Relaxed structures: Pb2NiWO6

In Pb2NiWO6, a fraction x of the Pb atoms was replaced by Sr. Every composition used one cell of 10 atoms with 2 of these sites, and the atoms and the lattice relaxed.

Pb2NiWO6 (Fm-3m), spin-polarized, unstable to distortion according to a learned potential, relaxed in SCAN (VASP):
{"group": "Fm-3m", "cell": {"a": 7.898}, "sites": [["Ni", "4b", 0, 0, 0.5], ["O", "24e", 0, 0, 0.2427], ["Pb", "8c", 0.25, 0.25, 0.25], ["W", "4a", 0, 0, 0]]}

SrPbNiWO6 (F-43m), spin-polarized, unstable to distortion according to a learned potential, relaxed in PBEsol (VASP):
{"group": "F-43m", "cell": {"a": 7.872}, "sites": [["Ni", "4b", 0, 0, 0.5], ["O", "24f", 0, 0, 0.2442], ["Pb", "4d", 0.25, 0.25, 0.75], ["Sr", "4c", 0.25, 0.25, 0.25], ["W", "4a", 0, 0, 0]]}

SrPbNiWO6 (F-43m), spin-polarized, unstable to distortion according to a learned potential, relaxed in SCAN (VASP):
{"group": "F-43m", "cell": {"a": 7.886}, "sites": [["Ni", "4b", 0, 0, 0.5], ["O", "24f", 0, 0, 0.2428], ["Pb", "4c", 0.25, 0.25, 0.25], ["Sr", "4d", 0.25, 0.25, 0.75], ["W", "4a", 0, 0, 0]]}
